Relaxed structures: TeO3

A uniaxial stress strained TeO3 along [0001]. Positive strain is tensile. The atoms and the rest of the lattice relaxed, so that the only stress is the imposed one.

TeO3 (R-3c), relaxed in OFR2 (VASP):
{"group": "R-3c", "cell": {"a": 4.937, "c": 13.144}, "sites": [["O", "18e", 0, 0.354, 0.75], ["Te", "6b", 0, 0, 0]]}

TeO3 (R-3c), +1% uniaxial strain along [0001], relaxed in r2SCAN (our DFT code):
{"group": "R-3c", "cell": {"a": 4.923, "c": 13.21}, "sites": [["O", "18e", 0, 0.3635, 0.75], ["Te", "6b", 0, 0, 0]]}

TeO3 (R-3c), +1% uniaxial strain along [0001], relaxed in PBEsol (our DFT code):
{"group": "R-3c", "cell": {"a": 4.943, "c": 13.26}, "sites": [["O", "18e", 0, 0.3583, 0.75], ["Te", "6b", 0, 0, 0]]}

TeO3 (R-3c), +1% uniaxial strain along [0001], relaxed in OFR2 (VASP):
{"group": "R-3c", "cell": {"a": 4.916, "c": 13.276}, "sites": [["O", "18e", 0, 0.3531, 0.75], ["Te", "6b", 0, 0, 0]]}

TeO3 (R-3c), +2% uniaxial strain along [0001], relaxed in r2SCAN (our DFT code):
{"group": "R-3c", "cell": {"a": 4.903, "c": 13.34}, "sites": [["O", "18e", 0, 0.3625, 0.25], ["Te", "6b", 0, 0, 0]]}

TeO3 (R-3c), +2% uniaxial strain along [0001], relaxed in PBEsol (our DFT code):
{"group": "R-3c", "cell": {"a": 4.922, "c": 13.392}, "sites": [["O", "18e", 0, 0.3574, 0.75], ["Te", "6b", 0, 0, 0]]}

TeO3 (R-3c), +2% uniaxial strain along [0001], relaxed in OFR2 (VASP):
{"group": "R-3c", "cell": {"a": 4.895, "c": 13.407}, "sites": [["O", "18e", 0, 0.3523, 0.75], ["Te", "6b", 0, 0, 0]]}

TeO3 (R-3c), +3% uniaxial strain along [0001], relaxed in r2SCAN+D3(BJ) (our DFT code):
{"group": "R-3c", "cell": {"a": 4.852, "c": 13.46}, "sites": [["O", "18e", 0, 0.3584, 0.25], ["Te", "6b", 0, 0, 0]]}

TeO3 (R-3c), +3% uniaxial strain along [0001], relaxed in OFR2 (VASP):
{"group": "R-3c", "cell": {"a": 4.876, "c": 13.539}, "sites": [["O", "18e", 0, 0.3514, 0.75], ["Te", "6b", 0, 0, 0]]}

TeO3 (R-3c), +3% uniaxial strain along [0001], other dimensions held, relaxed in OFR2 (VASP):
{"group": "R-3c", "cell": {"a": 4.937, "c": 13.539}, "sites": [["O", "18e", 0, 0.3575, 0.75], ["Te", "6b", 0, 0, 0]]}
